Relaxed structures: CBrN

In CBrN, every Br atom was replaced by F, Cl or I. Each began in the structure of CBrN, and the atoms and the lattice relaxed within its symmetry.

CBrN (Pmmn), relaxed in HSE06+D3 (VASP):
{"group": "Pmmn", "origin": 2, "cell": {"a": 4.143, "b": 6.042, "c": 5.74}, "sites": [["Br", "2a", 0.25, 0.25, 0.3538], ["C", "2a", 0.25, 0.25, 0.0442], ["N", "2a", 0.25, 0.25, 0.8427]]}

CBrN (Pmmn), relaxed in rev-vdW-DF2 (VASP):
{"group": "Pmmn", "origin": 2, "cell": {"a": 3.964, "b": 5.758, "c": 5.719}, "sites": [["Br", "2a", 0.25, 0.25, 0.3581], ["C", "2a", 0.25, 0.25, 0.0441], ["N", "2a", 0.25, 0.25, 0.8397]]}

CBrN (Pmmn), relaxed in r2SCAN+D3(BJ) (VASP):
{"group": "Pmmn", "origin": 2, "cell": {"a": 3.981, "b": 5.658, "c": 5.748}, "sites": [["Br", "2a", 0.25, 0.25, 0.355], ["C", "2a", 0.25, 0.25, 0.0458], ["N", "2a", 0.25, 0.25, 0.8434]]}

CFN (Pmmn), relaxed in HSE06+D3 (VASP):
{"group": "Pmmn", "origin": 2, "cell": {"a": 4.464, "b": 4.499, "c": 5.393}, "sites": [["C", "2a", 0.25, 0.25, 0.0832], ["F", "2a", 0.25, 0.25, 0.3161], ["N", "2a", 0.25, 0.25, 0.8692]]}

CFN (Pmmn), relaxed in rev-vdW-DF2 (VASP):
{"group": "Pmmn", "origin": 2, "cell": {"a": 4.332, "b": 4.367, "c": 5.375}, "sites": [["C", "2a", 0.25, 0.25, 0.0815], ["F", "2a", 0.25, 0.25, 0.3177], ["N", "2a", 0.25, 0.25, 0.8644]]}

CFN (Pmmn), relaxed in r2SCAN+D3(BJ) (VASP):
{"group": "Pmmn", "origin": 2, "cell": {"a": 4.256, "b": 4.331, "c": 5.35}, "sites": [["C", "2a", 0.25, 0.25, 0.9239], ["F", "2a", 0.25, 0.25, 0.6884], ["N", "2a", 0.25, 0.25, 0.141]]}

CClN (Pmmn), relaxed in HSE06+D3 (VASP):
{"group": "Pmmn", "origin": 2, "cell": {"a": 3.982, "b": 5.711, "c": 5.674}, "sites": [["C", "2a", 0.25, 0.25, 0.0652], ["Cl", "2a", 0.25, 0.25, 0.348], ["N", "2a", 0.25, 0.25, 0.8614]]}

CClN (Pmmn), relaxed in rev-vdW-DF2 (VASP):
{"group": "Pmmn", "origin": 2, "cell": {"a": 3.794, "b": 5.45, "c": 5.647}, "sites": [["C", "2a", 0.25, 0.25, 0.0657], ["Cl", "2a", 0.25, 0.25, 0.3519], ["N", "2a", 0.25, 0.25, 0.8587]]}

CClN (Pmmn), relaxed in r2SCAN+D3(BJ) (VASP):
{"group": "Pmmn", "origin": 2, "cell": {"a": 3.795, "b": 5.383, "c": 5.644}, "sites": [["C", "2a", 0.25, 0.25, 0.0653], ["Cl", "2a", 0.25, 0.25, 0.3496], ["N", "2a", 0.25, 0.25, 0.8592]]}

CIN (Pmmn), relaxed in HSE06+D3 (VASP):
{"group": "Pmmn", "origin": 2, "cell": {"a": 4.517, "b": 6.54, "c": 5.877}, "sites": [["C", "2a", 0.25, 0.25, 0.0059], ["I", "2a", 0.25, 0.25, 0.3462], ["N", "2a", 0.25, 0.25, 0.809]]}

CIN (Pmmn), relaxed in rev-vdW-DF2 (VASP):
{"group": "Pmmn", "origin": 2, "cell": {"a": 4.304, "b": 6.171, "c": 5.871}, "sites": [["C", "2a", 0.25, 0.25, 0.0062], ["I", "2a", 0.25, 0.25, 0.3512], ["N", "2a", 0.25, 0.25, 0.8071]]}

CIN (Pmmn), relaxed in r2SCAN+D3(BJ) (VASP):
{"group": "Pmmn", "origin": 2, "cell": {"a": 4.348, "b": 6.095, "c": 5.914}, "sites": [["C", "2a", 0.25, 0.25, 0.0106], ["I", "2a", 0.25, 0.25, 0.3483], ["N", "2a", 0.25, 0.25, 0.8138]]}

CClN (Pmmn), held on the lattice of CBrN, relaxed in HSE06+D3 (VASP):
{"group": "Pmmn", "origin": 2, "cell": {"a": 4.143, "b": 6.044, "c": 5.74}, "sites": [["C", "2a", 0.25, 0.25, 0.0654], ["Cl", "2a", 0.25, 0.25, 0.3453], ["N", "2a", 0.25, 0.25, 0.8638]]}

CClN (Pmmn), held on the lattice of CBrN, relaxed in rev-vdW-DF2 (VASP):
{"group": "Pmmn", "origin": 2, "cell": {"a": 3.963, "b": 5.757, "c": 5.72}, "sites": [["C", "2a", 0.25, 0.25, 0.0659], ["Cl", "2a", 0.25, 0.25, 0.349], ["N", "2a", 0.25, 0.25, 0.8615]]}

CClN (Pmmn), held on the lattice of CBrN, relaxed in r2SCAN+D3(BJ) (VASP):
{"group": "Pmmn", "origin": 2, "cell": {"a": 3.981, "b": 5.659, "c": 5.747}, "sites": [["C", "2a", 0.25, 0.25, 0.0656], ["Cl", "2a", 0.25, 0.25, 0.3452], ["N", "2a", 0.25, 0.25, 0.863]]}
